Relaxed structures: MgSc2O

Films of MgSc2O with (11-20) faces were cut to different thicknesses. Each has the bulk's composition, and bare surfaces. Indices refer to the conventional cell of the ordered crystal (R3m). The in-plane lattice was held at the bulk's, and all atoms relaxed.

MgSc2O (R3m), relaxed in r2SCAN+D3(BJ):
{"group": "R3m", "cell": {"a": 3.206, "c": 23.017}, "sites": [["Mg", "3a", 0, 0, 0.5529], ["O", "3a", 0, 0, 0.3847], ["Sc", "3a", 0, 0, 0.7713], ["Sc", "3a", 0, 0, 0.9999]]}

The (11-20) surface of MgSc2O (R3m), 4.8 Å film, relaxed in r2SCAN:
12
Lattice="7.9437 0.0072 0 -1.3139 5.4284 0 0 0 16.2044" pbc="T T F"
Mg 5.223 0.197 6.475
Sc 2.069 1.31 6.475
Sc -0.628 2.938 6.498
O 0.05 4.844 6.689
Sc 7.837 0.082 8.102
O 0.674 2.133 8.102
Mg 4.542 2.857 8.102
Sc 1.57 4.211 8.102
O 0.05 4.844 9.515
Mg 5.223 0.197 9.729
Sc 2.069 1.31 9.73
Sc -0.628 2.938 9.706

The (11-20) surface of MgSc2O (R3m), 4.8 Å film, relaxed in PBEsol:
12
Lattice="7.8643 -0.0001 0 -1.3057 5.3947 0 0 0 16.2044" pbc="T T F"
Mg 5.172 0.175 6.476
Sc 2.038 1.316 6.507
Sc -0.62 2.912 6.531
O 0.044 4.819 6.656
Sc 7.782 0.064 8.102
O 0.684 2.12 8.102
Mg 4.488 2.837 8.102
Sc 1.522 4.191 8.102
O 0.044 4.819 9.549
Mg 5.172 0.175 9.729
Sc 2.038 1.316 9.698
Sc -0.62 2.912 9.673

The (11-20) surface of MgSc2O (R3m), 4.8 Å film, relaxed in r2SCAN+D3(BJ):
12
Lattice="7.8928 0.006 0 -1.3063 5.397 0 0 0 16.2044" pbc="T T F"
Mg 5.198 0.157 6.429
Sc 2.057 1.32 6.467
Sc -0.633 2.934 6.492
O 0.048 4.832 6.7
Sc 7.763 0.091 8.102
O 0.667 2.13 8.102
Mg 4.522 2.788 8.102
Sc 1.577 4.198 8.102
O 0.048 4.832 9.505
Sc 2.057 1.32 9.738
Sc -0.633 2.934 9.713
Mg 5.198 0.157 9.775

The (11-20) surface of MgSc2O (R3m), 6.4 Å film, relaxed in r2SCAN:
16
Lattice="7.9437 0.0072 0 -1.3139 5.4284 0 0 0 17.8067" pbc="T T F"
Sc 2.099 1.238 6.474
Sc -0.655 2.934 6.493
O 0.067 4.803 6.645
Mg 5.189 0.308 6.686
O 0.716 2.098 7.97
Mg 4.508 2.989 7.994
Sc 1.497 4.202 8.191
Sc 6.614 5.432 8.194
Sc 2.154 1.488 9.615
Sc 7.271 2.717 9.613
Mg 5.165 0.275 9.812
O 0.059 4.812 9.837
Mg 4.532 3.022 11.12
O 0.723 2.089 11.162
Sc 0.002 0.22 11.313
Sc 1.442 3.952 11.333

The (11-20) surface of MgSc2O (R3m), 6.4 Å film, relaxed in PBEsol:
16
Lattice="7.8643 -0.0001 0 -1.3057 5.3947 0 0 0 17.8067" pbc="T T F"
Sc 2.065 1.248 6.504
Sc -0.645 2.921 6.516
O 0.056 4.786 6.633
Mg 5.148 0.281 6.674
O 0.711 2.082 7.972
Mg 4.457 2.955 8.002
Sc 1.464 4.173 8.192
Sc 6.556 5.386 8.21
Sc 2.117 1.476 9.615
Sc 7.209 2.689 9.597
Mg 5.11 0.257 9.805
O 0.058 4.779 9.834
Mg 4.496 2.978 11.133
O 0.709 2.088 11.174
Sc 0.008 0.224 11.291
Sc 1.413 3.945 11.303

The (11-20) surface of MgSc2O (R3m), 6.4 Å film, relaxed in r2SCAN+D3(BJ):
16
Lattice="7.8928 0.006 0 -1.3063 5.397 0 0 0 17.8067" pbc="T T F"
Sc 2.091 1.244 6.469
Sc -0.66 2.917 6.49
O 0.066 4.781 6.645
Mg 5.162 0.285 6.673
O 0.709 2.092 7.974
Mg 4.48 2.955 8.003
Sc 7.87 0.008 8.192
Sc 1.491 4.182 8.19
Sc 2.144 1.484 9.617
Sc 7.217 2.707 9.615
Mg 5.133 0.256 9.804
O 0.056 4.79 9.832
Mg 4.509 2.984 11.134
O 0.72 2.083 11.162
Sc -0.007 0.219 11.317
Sc 1.438 3.942 11.338

The (11-20) surface of MgSc2O (R3m), 8.0 Å film, relaxed in r2SCAN:
20
Lattice="7.9437 0.0072 0 -1.3139 5.4284 0 0 0 19.4089" pbc="T T F"
Sc 2.109 1.227 6.439
Sc -0.669 2.912 6.495
Mg 5.194 0.299 6.586
O 0.066 4.791 6.675
O 0.709 2.117 7.958
Mg 4.521 2.99 8.093
Sc 7.904 0.047 8.155
Sc 1.521 4.19 8.164
Mg 5.157 0.295 9.704
Sc 2.12 1.486 9.704
Sc -0.646 2.708 9.704
O 0.059 4.8 9.704
Sc 1.521 4.19 11.245
Sc 7.904 0.047 11.254
Mg 4.521 2.99 11.315
O 0.709 2.117 11.451
O 0.066 4.791 12.734
Mg 5.194 0.299 12.823
Sc -0.669 2.912 12.914
Sc 2.109 1.227 12.97

The (11-20) surface of MgSc2O (R3m), 8.0 Å film, relaxed in PBEsol:
20
Lattice="7.8643 -0.0001 0 -1.3057 5.3947 0 0 0 19.4089" pbc="T T F"
Sc 2.071 1.246 6.484
Sc -0.651 2.895 6.527
Mg 5.152 0.276 6.586
O 0.056 4.775 6.653
O 0.706 2.093 8.006
Mg 4.47 2.958 8.102
Sc 7.84 0.027 8.163
Sc 1.481 4.163 8.16
Mg 5.102 0.281 9.704
Sc 2.093 1.47 9.704
Sc -0.637 2.7 9.704
O 0.056 4.776 9.704
Sc 7.84 0.027 11.246
Sc 1.481 4.163 11.249
Mg 4.47 2.958 11.307
O 0.706 2.093 11.403
Mg 5.152 0.276 12.823
O 0.056 4.775 12.756
Sc 2.071 1.246 12.925
Sc -0.651 2.895 12.882

The (11-20) surface of MgSc2O (R3m), 8.0 Å film, relaxed in r2SCAN+D3(BJ):
20
Lattice="7.8928 0.006 0 -1.3063 5.397 0 0 0 19.4089" pbc="T T F"
Sc 2.103 1.232 6.439
Sc -0.676 2.897 6.494
Mg 5.166 0.275 6.582
O 0.066 4.769 6.676
O 0.703 2.109 7.962
Mg 4.492 2.958 8.101
Sc 7.847 0.048 8.156
Sc 1.516 4.171 8.165
Mg 5.124 0.286 9.704
Sc 2.11 1.482 9.704
Sc -0.648 2.695 9.704
O 0.057 4.777 9.704
Sc 1.516 4.171 11.244
Sc 7.847 0.048 11.252
Mg 4.492 2.958 11.308
O 0.703 2.109 11.447
O 0.066 4.769 12.733
Mg 5.166 0.275 12.827
Sc -0.676 2.897 12.915
Sc 2.103 1.232 12.97

The (11-20) surface of MgSc2O (R3m), 9.6 Å film, relaxed in r2SCAN:
24
Lattice="7.9437 0.0072 0 -1.3139 5.4284 0 0 0 21.0111" pbc="T T F"
Sc 2.095 1.224 6.432
Sc -0.634 2.896 6.486
Mg 5.177 0.316 6.612
O 0.048 4.788 6.684
O 0.71 2.109 7.985
Mg 4.524 2.974 8.053
Sc 7.883 0.024 8.157
Sc 1.54 4.205 8.166
Sc 2.119 1.474 9.672
Sc -0.636 2.715 9.702
O 0.069 4.803 9.686
Mg 5.156 0.333 9.8
Mg 4.499 3.048 11.211
Sc 0.021 0.001 11.31
O 0.726 2.089 11.325
Sc 1.462 4.189 11.339
Sc 2.197 1.491 12.845
Sc 7.226 2.738 12.854
Mg 5.181 0.26 12.958
O 0.053 4.823 13.026
O 0.705 2.074 14.327
Mg 4.52 3.03 14.399
Sc 0.023 0.182 14.525
Sc 1.438 3.938 14.579

The (11-20) surface of MgSc2O (R3m), 9.6 Å film, relaxed in PBEsol:
24
Lattice="7.8643 -0.0001 0 -1.3057 5.3947 0 0 0 21.0111" pbc="T T F"
Sc 2.052 1.25 6.488
Sc -0.624 2.884 6.523
Mg 5.136 0.308 6.633
O 0.041 4.777 6.657
O 0.707 2.079 8.026
Mg 4.466 2.954 8.071
Sc 7.833 0.001 8.176
Sc 1.491 4.169 8.157
Sc 2.095 1.456 9.673
Sc -0.629 2.701 9.684
O 0.071 4.772 9.717
Mg 5.106 0.305 9.794
Mg 4.454 3.002 11.217
Sc 0.024 0.004 11.327
O 0.724 2.075 11.294
Sc 1.442 4.153 11.338
Sc 7.18 2.698 12.835
Mg 5.119 0.257 12.94
Sc 2.144 1.472 12.854
O 0.054 4.776 12.985
O 0.694 2.079 14.355
Mg 4.483 3.005 14.378
Sc 0.029 0.187 14.488
Sc 1.399 3.947 14.523

The (11-20) surface of MgSc2O (R3m), 9.6 Å film, relaxed in r2SCAN+D3(BJ):
24
Lattice="7.8928 0.006 0 -1.3063 5.397 0 0 0 21.0111" pbc="T T F"
Sc 2.089 1.224 6.432
Sc -0.639 2.878 6.488
Mg 5.149 0.297 6.607
O 0.05 4.762 6.689
O 0.703 2.102 7.991
Mg 4.496 2.941 8.064
Sc 7.824 0.027 8.159
Sc 1.536 4.186 8.171
Sc 2.109 1.472 9.674
Sc -0.639 2.701 9.704
O 0.067 4.779 9.687
Mg 5.123 0.326 9.803
Mg 4.47 3.025 11.208
Sc 0.014 0.003 11.307
O 0.72 2.081 11.324
Sc 1.456 4.17 11.337
Sc 2.189 1.488 12.84
Mg 5.149 0.242 12.948
Sc 7.171 2.725 12.852
O 0.049 4.8 13.02
O 0.703 2.063 14.322
Mg 4.496 2.995 14.404
Sc 0.014 0.179 14.523
Sc 1.436 3.922 14.579
